Relaxed structures: Al2AsBi

Films of Al2AsBi with (11-20) faces were cut to different thicknesses. Each has the bulk's composition, and bare surfaces. Indices refer to the conventional cell of the ordered crystal (R3m). The in-plane lattice was held at the bulk's, and all atoms relaxed.

The (11-20) surface of Al2AsBi (R3m), 4.2 Å film, relaxed in LDA (VASP):
8
Lattice="7.3351 -0.0007 0 -2.4219 6.8879 0 0 0 15.1075" pbc="T T F"
Bi 3.878 2.434 6.01
As -0.989 5.885 6.471
Al 3.404 0.107 7.341
Al 5.973 3.626 7.295
Al 7.184 0.182 7.812
Al 2.193 3.551 7.767
As 0.221 2.441 8.636
Bi 2.667 5.878 9.097

The (11-20) surface of Al2AsBi (R3m), 6.3 Å film, relaxed in LDA (VASP):
12
Lattice="7.3351 -0.0007 0 -2.4219 6.8879 0 0 0 17.2151" pbc="T T F"
Bi 3.634 2.676 6.083
As -1.207 5.999 6.413
Al 3.365 0.112 6.91
Al 6.01 3.637 7.038
As 0.182 2.432 8.608
Al 2.595 3.118 8.608
Bi 2.694 5.868 8.608
Al -2.037 6.78 8.608
Al 6.01 3.637 10.177
Al 3.365 0.112 10.305
As -1.207 5.999 10.802
Bi 3.634 2.676 11.132

The (11-20) surface of Al2AsBi (R3m), 8.4 Å film, relaxed in LDA (VASP):
16
Lattice="7.3351 -0.0007 0 -2.4219 6.8879 0 0 0 19.3226" pbc="T T F"
Bi 3.668 2.632 5.917
As -1.215 6.012 6.529
Al 3.34 0.181 7.027
Al 5.903 3.648 7.146
Al 2.476 3.248 8.302
As 0.14 2.492 8.627
Al -2.15 6.862 8.619
Bi 2.612 5.919 8.757
Bi 3.823 2.475 10.565
Al -0.939 3.418 10.704
As -1.071 5.936 10.696
Al 1.265 6.692 11.021
Al 7.114 0.204 12.177
Al 2.129 3.625 12.296
As -0.004 2.568 12.793
Bi 2.457 6.076 13.406
